Relaxed structures: AlB3N2P2

In AlB3N2P2, every P atom was replaced by As or Sb. Each began in the structure of AlB3N2P2, and the atoms and the lattice relaxed within its symmetry.

AlB3N2P2 (Pmm2), unstable to distortion according to a learned potential, relaxed in rev-vdW-DF2 (VASP):
{"group": "Pmm2", "cell": {"a": 3.057, "b": 6.382, "c": 5.348}, "sites": [["Al", "1a", 0, 0, 0.1438], ["B", "1b", 0, 0.5, 0.609], ["B", "1c", 0.5, 0, 0.5588], ["B", "1d", 0.5, 0.5, 0.0177], ["N", "1c", 0.5, 0, 0.2994], ["N", "1d", 0.5, 0.5, 0.7391], ["P", "1a", 0, 0, 0.7398], ["P", "1b", 0, 0.5, 0.2258]]}

AlB3N2P2 (Pmm2), unstable to distortion according to a learned potential, relaxed in optB88-vdW (CP2K):
{"group": "Pmm2", "cell": {"a": 3.053, "b": 6.631, "c": 5.335}, "sites": [["Al", "1a", 0, 0, 0.1452], ["B", "1b", 0, 0.5, 0.6056], ["B", "1c", 0.5, 0, 0.5611], ["B", "1d", 0.5, 0.5, 0.0178], ["N", "1c", 0.5, 0, 0.2995], ["N", "1d", 0.5, 0.5, 0.7373], ["P", "1a", 0, 0, 0.742], ["P", "1b", 0, 0.5, 0.2248]]}

AlB3N2As2 (Pmm2), unstable to distortion according to a learned potential, relaxed in rev-vdW-DF2 (VASP):
{"group": "Pmm2", "cell": {"a": 3.162, "b": 6.274, "c": 5.499}, "sites": [["Al", "1a", 0, 0, 0.1441], ["As", "1a", 0, 0, 0.7327], ["As", "1b", 0, 0.5, 0.2352], ["B", "1b", 0, 0.5, 0.6275], ["B", "1c", 0.5, 0, 0.5387], ["B", "1d", 0.5, 0.5, 0.0167], ["N", "1c", 0.5, 0, 0.287], ["N", "1d", 0.5, 0.5, 0.7514]]}

AlB3N2As2 (Pmm2), unstable to distortion according to a learned potential, relaxed in optB88-vdW (CP2K):
{"group": "Pmm2", "cell": {"a": 3.159, "b": 6.527, "c": 5.489}, "sites": [["Al", "1a", 0, 0, 0.1449], ["As", "1a", 0, 0, 0.7343], ["As", "1b", 0, 0.5, 0.2346], ["B", "1b", 0, 0.5, 0.6247], ["B", "1c", 0.5, 0, 0.5405], ["B", "1d", 0.5, 0.5, 0.0174], ["N", "1c", 0.5, 0, 0.2867], ["N", "1d", 0.5, 0.5, 0.7502]]}

AlB3N2Sb2 (Pmm2), unstable to distortion according to a learned potential, relaxed in rev-vdW-DF2 (VASP):
{"group": "Pmm2", "cell": {"a": 3.412, "b": 6.008, "c": 5.869}, "sites": [["Al", "1a", 0, 0, 0.1601], ["B", "1b", 0, 0.5, 0.6484], ["B", "1c", 0.5, 0, 0.5119], ["B", "1d", 0.5, 0.5, 0.0031], ["N", "1c", 0.5, 0, 0.2769], ["N", "1d", 0.5, 0.5, 0.763], ["Sb", "1a", 0, 0, 0.729], ["Sb", "1b", 0, 0.5, 0.241]]}

AlB3N2Sb2 (Pmm2), unstable to distortion according to a learned potential, relaxed in optB88-vdW (CP2K):
{"group": "Pmm2", "cell": {"a": 3.412, "b": 6.26, "c": 5.854}, "sites": [["Al", "1a", 0, 0, 0.1603], ["B", "1b", 0, 0.5, 0.6458], ["B", "1c", 0.5, 0, 0.5143], ["B", "1d", 0.5, 0.5, 0.0046], ["N", "1c", 0.5, 0, 0.2767], ["N", "1d", 0.5, 0.5, 0.7626], ["Sb", "1a", 0, 0, 0.7295], ["Sb", "1b", 0, 0.5, 0.2396]]}

AlB3N2As2 (Pmm2), held on the lattice of AlB3N2P2, relaxed in rev-vdW-DF2 (VASP):
{"group": "Pmm2", "cell": {"a": 3.057, "b": 6.387, "c": 5.348}, "sites": [["Al", "1a", 0, 0, 0.1477], ["As", "1a", 0, 0, 0.7416], ["As", "1b", 0, 0.5, 0.2333], ["B", "1b", 0, 0.5, 0.6198], ["B", "1c", 0.5, 0, 0.547], ["B", "1d", 0.5, 0.5, 0.0118], ["N", "1c", 0.5, 0, 0.2919], ["N", "1d", 0.5, 0.5, 0.7403]]}

AlB3N2As2 (Pmm2), held on the lattice of AlB3N2P2, relaxed in optB88-vdW (CP2K):
{"group": "Pmm2", "cell": {"a": 3.054, "b": 6.63, "c": 5.335}, "sites": [["Al", "1a", 0, 0, 0.1507], ["As", "1a", 0, 0, 0.7449], ["As", "1b", 0, 0.5, 0.2304], ["B", "1b", 0, 0.5, 0.6152], ["B", "1c", 0.5, 0, 0.5507], ["B", "1d", 0.5, 0.5, 0.0104], ["N", "1c", 0.5, 0, 0.2937], ["N", "1d", 0.5, 0.5, 0.7373]]}
